Crystal record: K2FeAlF7 (Imma)

The starting structure is that of Na2MgAlF7 (Ima2), with Mg replaced by Fe, and Na replaced by K.

Method
VASP relaxed the atoms and the lattice in PBE+U, with PBE PAW potentials (F, Al, K_sv, Fe_pv), a 520 eV cutoff, Gaussian smearing of 0.05 eV, U = 5.3 eV on Fe d and 4×4×4 k-points along the computed cell's own vectors. r2SCAN was run once at that geometry, with no U, from the same starting spins. The spins are collinear and spin–orbit coupling is left out, so no moment has an orbital part. An atom's moment is the part within a sphere round it, so the atoms' moments needn't add up to the cell's. In a test, such moments on V to Ni lay typically 0.2 to 0.4 μB from measured ordered moments. In a test, a search of spin orders like the one below ended with antiparallel spins for three in four known antiferromagnets, and with parallel ones for seven in eight ferromagnets.

Computing times, on virtual CPUs of a shared server
Method | k-points | Work | Runs | Total CPU time
PBE+U (VASP) | 4×4×4 | 1 cell of 22 atoms, relaxed | 6 | 5 h
r2SCAN (VASP) | 4×4×4 | 1 cell of 22 atoms, fixed geometry | 1 | 7.6 h
A total includes any relaxation, mostly from another method's geometry, and further runs for band edges, spin states, other properties or references, whose cells and meshes can differ.

The PBE+U formation energy is against the pure elements, each relaxed by the same method but with no U on Fe. It includes the fitted corrections of Wang et al. (2021) that the Materials Project uses: −0.462 eV for each F and −2.256 eV for each Fe. In a test on known compounds, such values lay typically 0.05 eV per atom from measured enthalpies, and over 0.18 in one case of ten. It doesn't show whether the crystal is stable against other compounds.

Structure
The crystal is orthorhombic (Imma). Its 22-atom cell in extended XYZ format, in Å:
22
Lattice="-5.2292 3.9986 3.817 5.2292 -3.9986 3.817 5.2292 3.9986 -3.817" pbc="T T T"
F 4.067 -0.573 4.471
F 1.162 4.571 0.654
F 4.067 4.571 0.654
F 1.162 -0.573 4.471
F 4.067 -0.573 1.809
F 6.392 0.573 1.809
F 4.067 4.571 -2.008
F 1.162 -0.573 1.809
F 7.844 1.051 -0.677
F -2.615 2.948 3.14
F 0.849 1.598 3.14
F 4.38 2.401 -0.677
F 6.078 -1.598 3.14
F 4.38 1.598 3.14
Al 0 0 3.14
Al 5.229 0 3.14
K 2.615 1.999 5.049
K 2.615 1.999 1.232
K 0 0 6.957
K 0 3.999 3.14
Fe -2.615 1.999 5.049
Fe 2.615 -1.999 5.049

Spin moments in μB, in the same order of atoms:
PBE+U: −0.02 0.02 0.02 −0.02 0.02 −0.02 −0.02 0.02 0.00 0.00 0.00 0.00 0.00 0.00 0.00 0.00 0.00 0.00 0.00 0.00 3.79 −3.79
r2SCAN: −0.03 0.03 0.03 −0.03 0.03 −0.03 −0.03 0.03 0.00 0.00 0.00 0.00 0.00 0.00 0.00 0.00 0.00 0.00 0.00 0.00 3.72 −3.72

Results
Net spin moment of the 22-atom cell: PBE+U gives 0.00 μB, r2SCAN gives 0.00 μB
Formation energy: PBE+U gives −3.289 eV/atom
Volume: PBE+U gives 14.51 Å³ per atom

In PBE+U the state given has antiparallel spins that cancel, and a gap at the computed k-points. Its spins started with sizes of 5 μB on Fe. The crystal was first relaxed from a start with parallel spins, and one other pattern of signs was then tried at that geometry. That lay 4 meV per atom of Fe below the first state, so it was relaxed in its turn and is the one given. The first had parallel spins, with a net moment of 8.00 μB for this cell. So small a difference leaves the true order open. The relaxation kept the symmetry of the atoms and their starting spins. Any distortions of under 0.02 Å were then averaged out. The crystal started in the space group Ima2 and ended in Imma. That change may belong to this one state at 0 K, and need not be seen in a sample.